Relaxed structures: MgSe

A uniaxial stress strained MgSe along [1-100]. Positive strain is tensile. The atoms and the rest of the lattice relaxed, so that the only stress is the imposed one.

MgSe (R3m), relaxed in revTPSS (VASP):
{"group": "R3m", "cell": {"a": 4.234, "c": 30.801}, "sites": [["Mg", "3a", 0, 0, 0.5557], ["Mg", "3a", 0, 0, 0.7782], ["Mg", "3a", 0, 0, 0], ["Se", "3a", 0, 0, 0.4718], ["Se", "3a", 0, 0, 0.6941], ["Se", "3a", 0, 0, 0.9161]]}

MgSe (R3m), relaxed in PBEsol+D3(BJ) (SIESTA):
{"group": "R3m", "cell": {"a": 4.207, "c": 30.553}, "sites": [["Mg", "3a", 0, 0, 0.2217], ["Mg", "3a", 0, 0, 0.4442], ["Mg", "3a", 0, 0, 0], ["Se", "3a", 0, 0, 0.084], ["Se", "3a", 0, 0, 0.3059], ["Se", "3a", 0, 0, 0.5283]]}

MgSe (R3m), +1% uniaxial strain along [1-100], relaxed in r2SCAN (our DFT code):
{"group": "Cm", "cell": {"a": 7.375, "b": 4.198, "c": 10.51, "beta": 103.4}, "sites": [["Mg", "2a", 0.0556, 0.5, 0.6674], ["Mg", "2a", 0.2792, 0.5, 0.3348], ["Mg", "2a", 0.4988, 0.5, 0.0002], ["Se", "2a", 0.1944, 0.5, 0.0821], ["Se", "2a", 0.4136, 0.5, 0.7481], ["Se", "2a", 0.4743, 0, 0.4152]]}

MgSe (R3m), +1% uniaxial strain along [1-100], relaxed in PBEsol (our DFT code):
{"group": "Cm", "cell": {"a": 7.368, "b": 4.193, "c": 10.473, "beta": 103.43}, "sites": [["Mg", "2a", 0.0556, 0.5, 0.6676], ["Mg", "2a", 0.2794, 0.5, 0.3351], ["Mg", "2a", 0.4988, 0.5, 0.0003], ["Se", "2a", 0.1944, 0.5, 0.0819], ["Se", "2a", 0.4133, 0.5, 0.7478], ["Se", "2a", 0.4744, 0, 0.415]]}

MgSe (R3m), +1% uniaxial strain along [1-100], relaxed in SCAN+rVV10 (VASP):
{"group": "Cm", "cell": {"a": 7.338, "b": 4.177, "c": 10.456, "beta": 103.39}, "sites": [["Mg", "2a", 0.0554, 0.5, 0.6674], ["Mg", "2a", 0.2793, 0.5, 0.3348], ["Mg", "2a", 0.4989, 0.5, 0.0003], ["Se", "2a", 0.1946, 0.5, 0.0821], ["Se", "2a", 0.4133, 0.5, 0.748], ["Se", "2a", 0.4745, 0, 0.4151]]}

MgSe (R3m), +1% uniaxial strain along [1-100], relaxed in revTPSS (VASP):
{"group": "Cm", "cell": {"a": 7.407, "b": 4.215, "c": 10.527, "beta": 103.43}, "sites": [["Mg", "2a", 0.0556, 0.5, 0.6676], ["Mg", "2a", 0.2793, 0.5, 0.3351], ["Mg", "2a", 0.4988, 0.5, 0.0003], ["Se", "2a", 0.1943, 0.5, 0.0819], ["Se", "2a", 0.4134, 0.5, 0.7478], ["Se", "2a", 0.4744, 0, 0.415]]}

MgSe (R3m), +1% uniaxial strain along [1-100], relaxed in PBEsol+D3(BJ) (SIESTA):
{"group": "Cm", "cell": {"a": 7.36, "b": 4.188, "c": 10.439, "beta": 103.45}, "sites": [["Mg", "2a", 0.0555, 0.5, 0.6678], ["Mg", "2a", 0.2792, 0.5, 0.3354], ["Mg", "2a", 0.4992, 0.5, 0.0005], ["Se", "2a", 0.1947, 0.5, 0.0817], ["Se", "2a", 0.413, 0.5, 0.7475], ["Se", "2a", 0.4742, 0, 0.4148]]}

MgSe (R3m), +2% uniaxial strain along [1-100], relaxed in r2SCAN (our DFT code):
{"group": "Cm", "cell": {"a": 7.449, "b": 4.181, "c": 10.483, "beta": 103.45}, "sites": [["Mg", "2a", 0.0556, 0.5, 0.6677], ["Mg", "2a", 0.2802, 0.5, 0.3352], ["Mg", "2a", 0.4976, 0.5, 0.0005], ["Se", "2a", 0.1946, 0.5, 0.0818], ["Se", "2a", 0.4113, 0.5, 0.7477], ["Se", "2a", 0.4766, 0, 0.4148]]}

MgSe (R3m), +2% uniaxial strain along [1-100], relaxed in PBEsol (our DFT code):
{"group": "Cm", "cell": {"a": 7.441, "b": 4.176, "c": 10.443, "beta": 103.47}, "sites": [["Mg", "2a", 0.0554, 0.5, 0.668], ["Mg", "2a", 0.2804, 0.5, 0.3356], ["Mg", "2a", 0.4977, 0.5, 0.0007], ["Se", "2a", 0.1946, 0.5, 0.0815], ["Se", "2a", 0.4108, 0.5, 0.7473], ["Se", "2a", 0.4768, 0, 0.4146]]}

MgSe (R3m), +2% uniaxial strain along [1-100], relaxed in SCAN+rVV10 (VASP):
{"group": "Cm", "cell": {"a": 7.411, "b": 4.159, "c": 10.43, "beta": 103.42}, "sites": [["Mg", "2a", 0.0555, 0.5, 0.6678], ["Mg", "2a", 0.28, 0.5, 0.3352], ["Mg", "2a", 0.4979, 0.5, 0.0006], ["Se", "2a", 0.1949, 0.5, 0.0817], ["Se", "2a", 0.411, 0.5, 0.7476], ["Se", "2a", 0.4765, 0, 0.4148]]}

MgSe (R3m), +2% uniaxial strain along [1-100], relaxed in revTPSS (VASP):
{"group": "Cm", "cell": {"a": 7.48, "b": 4.198, "c": 10.498, "beta": 103.48}, "sites": [["Mg", "2a", 0.0555, 0.5, 0.6681], ["Mg", "2a", 0.2804, 0.5, 0.3355], ["Mg", "2a", 0.4977, 0.5, 0.0007], ["Se", "2a", 0.1946, 0.5, 0.0815], ["Se", "2a", 0.411, 0.5, 0.7473], ["Se", "2a", 0.4767, 0, 0.4146]]}

MgSe (R3m), +2% uniaxial strain along [1-100], relaxed in PBEsol+D3(BJ) (SIESTA):
{"group": "Cm", "cell": {"a": 7.433, "b": 4.17, "c": 10.405, "beta": 103.5}, "sites": [["Mg", "2a", 0.0551, 0.5, 0.6683], ["Mg", "2a", 0.2803, 0.5, 0.336], ["Mg", "2a", 0.4984, 0.5, 0.0009], ["Se", "2a", 0.1952, 0.5, 0.0813], ["Se", "2a", 0.4101, 0.5, 0.7469], ["Se", "2a", 0.4767, 0, 0.4143]]}

MgSe (R3m), +3% uniaxial strain along [1-100], relaxed in r2SCAN (our DFT code):
{"group": "Cm", "cell": {"a": 7.522, "b": 4.165, "c": 10.455, "beta": 103.51}, "sites": [["Mg", "2a", 0.0556, 0.5, 0.6681], ["Mg", "2a", 0.2811, 0.5, 0.3356], ["Mg", "2a", 0.4966, 0.5, 0.0009], ["Se", "2a", 0.1947, 0.5, 0.0814], ["Se", "2a", 0.4092, 0.5, 0.7472], ["Se", "2a", 0.4787, 0, 0.4144]]}

MgSe (R3m), +3% uniaxial strain along [1-100], relaxed in PBEsol (our DFT code):
{"group": "Cm", "cell": {"a": 7.514, "b": 4.16, "c": 10.411, "beta": 103.53}, "sites": [["Mg", "2a", 0.0554, 0.5, 0.6685], ["Mg", "2a", 0.2814, 0.5, 0.3361], ["Mg", "2a", 0.4967, 0.5, 0.0011], ["Se", "2a", 0.1948, 0.5, 0.0811], ["Se", "2a", 0.4086, 0.5, 0.7468], ["Se", "2a", 0.479, 0, 0.4142]]}

MgSe (R3m), +3% uniaxial strain along [1-100], relaxed in SCAN+rVV10 (VASP):
{"group": "Cm", "cell": {"a": 7.484, "b": 4.143, "c": 10.4, "beta": 103.49}, "sites": [["Mg", "2a", 0.056, 0.5, 0.6682], ["Mg", "2a", 0.2808, 0.5, 0.3357], ["Mg", "2a", 0.4966, 0.5, 0.001], ["Se", "2a", 0.1947, 0.5, 0.0813], ["Se", "2a", 0.4093, 0.5, 0.7472], ["Se", "2a", 0.4785, 0, 0.4143]]}

MgSe (R3m), +3% uniaxial strain along [1-100], relaxed in revTPSS (VASP):
{"group": "Cm", "cell": {"a": 7.553, "b": 4.183, "c": 10.466, "beta": 103.54}, "sites": [["Mg", "2a", 0.0556, 0.5, 0.6685], ["Mg", "2a", 0.2813, 0.5, 0.3361], ["Mg", "2a", 0.4967, 0.5, 0.0011], ["Se", "2a", 0.1947, 0.5, 0.081], ["Se", "2a", 0.4088, 0.5, 0.7468], ["Se", "2a", 0.4788, 0, 0.4142]]}

MgSe (R3m), +3% uniaxial strain along [1-100], relaxed in PBEsol+D3(BJ) (SIESTA):
{"group": "Cm", "cell": {"a": 7.505, "b": 4.154, "c": 10.366, "beta": 103.57}, "sites": [["Mg", "2a", 0.0549, 0.5, 0.6688], ["Mg", "2a", 0.2817, 0.5, 0.3367], ["Mg", "2a", 0.4972, 0.5, 0.0013], ["Se", "2a", 0.1953, 0.5, 0.0808], ["Se", "2a", 0.4075, 0.5, 0.7463], ["Se", "2a", 0.4793, 0, 0.4138]]}

MgSe (R3m), +3% uniaxial strain along [1-100], other dimensions held, relaxed in r2SCAN (our DFT code):
{"group": "Cm", "cell": {"a": 7.522, "b": 4.216, "c": 10.552, "beta": 103.75}, "sites": [["Mg", "2a", 0.0555, 0.5, 0.6679], ["Mg", "2a", 0.28, 0.5, 0.3354], ["Mg", "2a", 0.4976, 0.5, 0.0007], ["Se", "2a", 0.1947, 0.5, 0.0816], ["Se", "2a", 0.4114, 0.5, 0.7475], ["Se", "2a", 0.4767, 0, 0.4147]]}

MgSe (R3m), +3% uniaxial strain along [1-100], other dimensions held, relaxed in PBEsol (our DFT code):
{"group": "Cm", "cell": {"a": 7.514, "b": 4.212, "c": 10.518, "beta": 103.78}, "sites": [["Mg", "2a", 0.0554, 0.5, 0.6682], ["Mg", "2a", 0.2802, 0.5, 0.3358], ["Mg", "2a", 0.4976, 0.5, 0.0008], ["Se", "2a", 0.1948, 0.5, 0.0813], ["Se", "2a", 0.4111, 0.5, 0.7471], ["Se", "2a", 0.4768, 0, 0.4145]]}

MgSe (R3m), +3% uniaxial strain along [1-100], other dimensions held, relaxed in SCAN+rVV10 (VASP):
{"group": "Cm", "cell": {"a": 7.484, "b": 4.195, "c": 10.495, "beta": 103.75}, "sites": [["Mg", "2a", 0.0556, 0.5, 0.668], ["Mg", "2a", 0.2798, 0.5, 0.3355], ["Mg", "2a", 0.4978, 0.5, 0.0008], ["Se", "2a", 0.1949, 0.5, 0.0815], ["Se", "2a", 0.4114, 0.5, 0.7474], ["Se", "2a", 0.4765, 0, 0.4145]]}

MgSe (R3m), +3% uniaxial strain along [1-100], other dimensions held, relaxed in revTPSS (VASP):
{"group": "Cm", "cell": {"a": 7.553, "b": 4.234, "c": 10.571, "beta": 103.78}, "sites": [["Mg", "2a", 0.0024, 0, 0.9992], ["Mg", "2a", 0.2198, 0, 0.6643], ["Mg", "2a", 0.4446, 0, 0.3318], ["Se", "2a", 0.0232, 0.5, 0.5855], ["Se", "2a", 0.0888, 0, 0.2529], ["Se", "2a", 0.3053, 0, 0.9187]]}

MgSe (R3m), +3% uniaxial strain along [1-100], other dimensions held, relaxed in PBEsol+D3(BJ) (SIESTA):
{"group": "Cm", "cell": {"a": 7.505, "b": 4.207, "c": 10.487, "beta": 103.8}, "sites": [["Mg", "2a", 0.055, 0.5, 0.6684], ["Mg", "2a", 0.28, 0.5, 0.3362], ["Mg", "2a", 0.4984, 0.5, 0.0009], ["Se", "2a", 0.1955, 0.5, 0.0811], ["Se", "2a", 0.4103, 0.5, 0.7468], ["Se", "2a", 0.4767, 0, 0.4143]]}
